Relaxed structures: Ti2ZrSe5Te

Biaxial strain was applied to Ti2ZrSe5Te in the (0001) plane. Positive strain is tensile. Indices refer to the conventional cell of the ordered crystal (P3m1). The atoms and the rest of the lattice relaxed, so that the only stress is the imposed one.

Ti2ZrSe5Te (P3m1), relaxed in optPBE-vdW (VASP):
{"group": "P3m1", "cell": {"a": 3.696, "c": 19.124}, "sites": [["Se", "1b", "1/3", "2/3", 0.08], ["Se", "1b", "1/3", "2/3", 0.7599], ["Se", "1c", "2/3", "1/3", 0.2431], ["Se", "1c", "2/3", "1/3", 0.5878], ["Se", "1c", "2/3", "1/3", 0.9234], ["Te", "1b", "1/3", "2/3", 0.4134], ["Ti", "1a", 0, 0, 0.0015], ["Ti", "1a", 0, 0, 0.3167], ["Zr", "1a", 0, 0, 0.6741]]}

Ti2ZrSe5Te (P3m1), -3% biaxial strain in the (0001) plane, relaxed in r2SCAN+rVV10 (VASP):
{"group": "P3m1", "cell": {"a": 3.564, "c": 18.975}, "sites": [["Se", "1b", "1/3", "2/3", 0.0813], ["Se", "1b", "1/3", "2/3", 0.7623], ["Se", "1c", "2/3", "1/3", 0.2409], ["Se", "1c", "2/3", "1/3", 0.586], ["Se", "1c", "2/3", "1/3", 0.9214], ["Te", "1b", "1/3", "2/3", 0.4154], ["Ti", "1a", 0, 0, 0.0012], ["Ti", "1a", 0, 0, 0.3172], ["Zr", "1a", 0, 0, 0.6743]]}

Ti2ZrSe5Te (P3m1), -3% biaxial strain in the (0001) plane, relaxed in rev-vdW-DF2 (VASP):
{"group": "P3m1", "cell": {"a": 3.53, "c": 18.804}, "sites": [["Se", "1b", "1/3", "2/3", 0.0836], ["Se", "1b", "1/3", "2/3", 0.7648], ["Se", "1c", "2/3", "1/3", 0.2387], ["Se", "1c", "2/3", "1/3", 0.5832], ["Se", "1c", "2/3", "1/3", 0.9193], ["Te", "1b", "1/3", "2/3", 0.4177], ["Ti", "1a", 0, 0, 0.0012], ["Ti", "1a", 0, 0, 0.3173], ["Zr", "1a", 0, 0, 0.6741]]}

Ti2ZrSe5Te (P3m1), -3% biaxial strain in the (0001) plane, relaxed in optPBE-vdW (VASP):
{"group": "P3m1", "cell": {"a": 3.585, "c": 19.45}, "sites": [["Se", "1b", "1/3", "2/3", 0.0809], ["Se", "1b", "1/3", "2/3", 0.7613], ["Se", "1c", "2/3", "1/3", 0.2416], ["Se", "1c", "2/3", "1/3", 0.5868], ["Se", "1c", "2/3", "1/3", 0.9223], ["Te", "1b", "1/3", "2/3", 0.4143], ["Ti", "1a", 0, 0, 0.0014], ["Ti", "1a", 0, 0, 0.3171], ["Zr", "1a", 0, 0, 0.6742]]}

Ti2ZrSe5Te (P3m1), -1.5% biaxial strain in the (0001) plane, relaxed in r2SCAN+rVV10 (VASP):
{"group": "P3m1", "cell": {"a": 3.619, "c": 18.81}, "sites": [["Se", "1b", "1/3", "2/3", 0.0809], ["Se", "1b", "1/3", "2/3", 0.7615], ["Se", "1c", "2/3", "1/3", 0.2416], ["Se", "1c", "2/3", "1/3", 0.5865], ["Se", "1c", "2/3", "1/3", 0.9221], ["Te", "1b", "1/3", "2/3", 0.4148], ["Ti", "1a", 0, 0, 0.0013], ["Ti", "1a", 0, 0, 0.317], ["Zr", "1a", 0, 0, 0.6742]]}

Ti2ZrSe5Te (P3m1), -1.5% biaxial strain in the (0001) plane, relaxed in rev-vdW-DF2 (VASP):
{"group": "P3m1", "cell": {"a": 3.584, "c": 18.659}, "sites": [["Se", "1b", "1/3", "2/3", 0.0832], ["Se", "1b", "1/3", "2/3", 0.7639], ["Se", "1c", "2/3", "1/3", 0.2395], ["Se", "1c", "2/3", "1/3", 0.5836], ["Se", "1c", "2/3", "1/3", 0.9199], ["Te", "1b", "1/3", "2/3", 0.4174], ["Ti", "1a", 0, 0, 0.0013], ["Ti", "1a", 0, 0, 0.3173], ["Zr", "1a", 0, 0, 0.6739]]}

Ti2ZrSe5Te (P3m1), -1.5% biaxial strain in the (0001) plane, relaxed in optPBE-vdW (VASP):
{"group": "P3m1", "cell": {"a": 3.641, "c": 19.291}, "sites": [["Se", "1b", "1/3", "2/3", 0.0805], ["Se", "1b", "1/3", "2/3", 0.7606], ["Se", "1c", "2/3", "1/3", 0.2423], ["Se", "1c", "2/3", "1/3", 0.5873], ["Se", "1c", "2/3", "1/3", 0.9228], ["Te", "1b", "1/3", "2/3", 0.4139], ["Ti", "1a", 0, 0, 0.0015], ["Ti", "1a", 0, 0, 0.3169], ["Zr", "1a", 0, 0, 0.6741]]}

Ti2ZrSe5Te (P3m1), +1.5% biaxial strain in the (0001) plane, relaxed in r2SCAN+rVV10 (VASP):
{"group": "P3m1", "cell": {"a": 3.729, "c": 18.518}, "sites": [["Se", "1b", "1/3", "2/3", 0.0801], ["Se", "1b", "1/3", "2/3", 0.7601], ["Se", "1c", "2/3", "1/3", 0.2431], ["Se", "1c", "2/3", "1/3", 0.5875], ["Se", "1c", "2/3", "1/3", 0.9237], ["Te", "1b", "1/3", "2/3", 0.4135], ["Ti", "1a", 0, 0, 0.0017], ["Ti", "1a", 0, 0, 0.3165], ["Zr", "1a", 0, 0, 0.674]]}

Ti2ZrSe5Te (P3m1), +1.5% biaxial strain in the (0001) plane, relaxed in rev-vdW-DF2 (VASP):
{"group": "P3m1", "cell": {"a": 3.693, "c": 18.292}, "sites": [["Se", "1b", "1/3", "2/3", 0.0824], ["Se", "1b", "1/3", "2/3", 0.7625], ["Se", "1c", "2/3", "1/3", 0.2411], ["Se", "1c", "2/3", "1/3", 0.5842], ["Se", "1c", "2/3", "1/3", 0.9209], ["Te", "1b", "1/3", "2/3", 0.4167], ["Ti", "1a", 0, 0, 0.0014], ["Ti", "1a", 0, 0, 0.3171], ["Zr", "1a", 0, 0, 0.6735]]}

Ti2ZrSe5Te (P3m1), +1.5% biaxial strain in the (0001) plane, relaxed in optPBE-vdW (VASP):
{"group": "P3m1", "cell": {"a": 3.752, "c": 18.964}, "sites": [["Se", "1b", "1/3", "2/3", 0.0796], ["Se", "1b", "1/3", "2/3", 0.7593], ["Se", "1c", "2/3", "1/3", 0.2438], ["Se", "1c", "2/3", "1/3", 0.5883], ["Se", "1c", "2/3", "1/3", 0.9243], ["Te", "1b", "1/3", "2/3", 0.4128], ["Ti", "1a", 0, 0, 0.0017], ["Ti", "1a", 0, 0, 0.3163], ["Zr", "1a", 0, 0, 0.674]]}

Ti2ZrSe5Te (P3m1), +3% biaxial strain in the (0001) plane, relaxed in r2SCAN+rVV10 (VASP):
{"group": "P3m1", "cell": {"a": 3.785, "c": 18.359}, "sites": [["Se", "1b", "1/3", "2/3", 0.0795], ["Se", "1b", "1/3", "2/3", 0.7595], ["Se", "1c", "2/3", "1/3", 0.2437], ["Se", "1c", "2/3", "1/3", 0.5881], ["Se", "1c", "2/3", "1/3", 0.9244], ["Te", "1b", "1/3", "2/3", 0.413], ["Ti", "1a", 0, 0, 0.0017], ["Ti", "1a", 0, 0, 0.3161], ["Zr", "1a", 0, 0, 0.674]]}

Ti2ZrSe5Te (P3m1), +3% biaxial strain in the (0001) plane, relaxed in rev-vdW-DF2 (VASP):
{"group": "P3m1", "cell": {"a": 3.748, "c": 18.128}, "sites": [["Se", "1b", "1/3", "2/3", 0.082], ["Se", "1b", "1/3", "2/3", 0.7618], ["Se", "1c", "2/3", "1/3", 0.2419], ["Se", "1c", "2/3", "1/3", 0.5845], ["Se", "1c", "2/3", "1/3", 0.9217], ["Te", "1b", "1/3", "2/3", 0.4162], ["Ti", "1a", 0, 0, 0.0016], ["Ti", "1a", 0, 0, 0.3169], ["Zr", "1a", 0, 0, 0.6733]]}

Ti2ZrSe5Te (P3m1), +3% biaxial strain in the (0001) plane, relaxed in optPBE-vdW (VASP):
{"group": "P3m1", "cell": {"a": 3.807, "c": 18.794}, "sites": [["Se", "1b", "1/3", "2/3", 0.0791], ["Se", "1b", "1/3", "2/3", 0.7587], ["Se", "1c", "2/3", "1/3", 0.2445], ["Se", "1c", "2/3", "1/3", 0.5888], ["Se", "1c", "2/3", "1/3", 0.9249], ["Te", "1b", "1/3", "2/3", 0.4123], ["Ti", "1a", 0, 0, 0.0018], ["Ti", "1a", 0, 0, 0.3161], ["Zr", "1a", 0, 0, 0.6739]]}

Ti2ZrSe5Te (P3m1), +3% biaxial strain in the (0001) plane, other dimensions held, relaxed in r2SCAN+rVV10 (VASP):
{"group": "P3m1", "cell": {"a": 3.785, "c": 18.661}, "sites": [["Se", "1b", "1/3", "2/3", 0.0784], ["Se", "1b", "1/3", "2/3", 0.7584], ["Se", "1c", "2/3", "1/3", 0.2448], ["Se", "1c", "2/3", "1/3", 0.5894], ["Se", "1c", "2/3", "1/3", 0.9254], ["Te", "1b", "1/3", "2/3", 0.4117], ["Ti", "1a", 0, 0, 0.0017], ["Ti", "1a", 0, 0, 0.3162], ["Zr", "1a", 0, 0, 0.674]]}

Ti2ZrSe5Te (P3m1), +3% biaxial strain in the (0001) plane, other dimensions held, relaxed in rev-vdW-DF2 (VASP):
{"group": "P3m1", "cell": {"a": 3.748, "c": 18.485}, "sites": [["Se", "1b", "1/3", "2/3", 0.0808], ["Se", "1b", "1/3", "2/3", 0.7606], ["Se", "1c", "2/3", "1/3", 0.2428], ["Se", "1c", "2/3", "1/3", 0.5865], ["Se", "1c", "2/3", "1/3", 0.9231], ["Te", "1b", "1/3", "2/3", 0.4144], ["Ti", "1a", 0, 0, 0.0017], ["Ti", "1a", 0, 0, 0.3164], ["Zr", "1a", 0, 0, 0.6737]]}

Ti2ZrSe5Te (P3m1), +3% biaxial strain in the (0001) plane, other dimensions held, relaxed in optPBE-vdW (VASP):
{"group": "P3m1", "cell": {"a": 3.807, "c": 19.125}, "sites": [["Se", "1b", "1/3", "2/3", 0.078], ["Se", "1b", "1/3", "2/3", 0.7574], ["Se", "1c", "2/3", "1/3", 0.2456], ["Se", "1c", "2/3", "1/3", 0.5903], ["Se", "1c", "2/3", "1/3", 0.9261], ["Te", "1b", "1/3", "2/3", 0.4109], ["Ti", "1a", 0, 0, 0.0018], ["Ti", "1a", 0, 0, 0.316], ["Zr", "1a", 0, 0, 0.674]]}
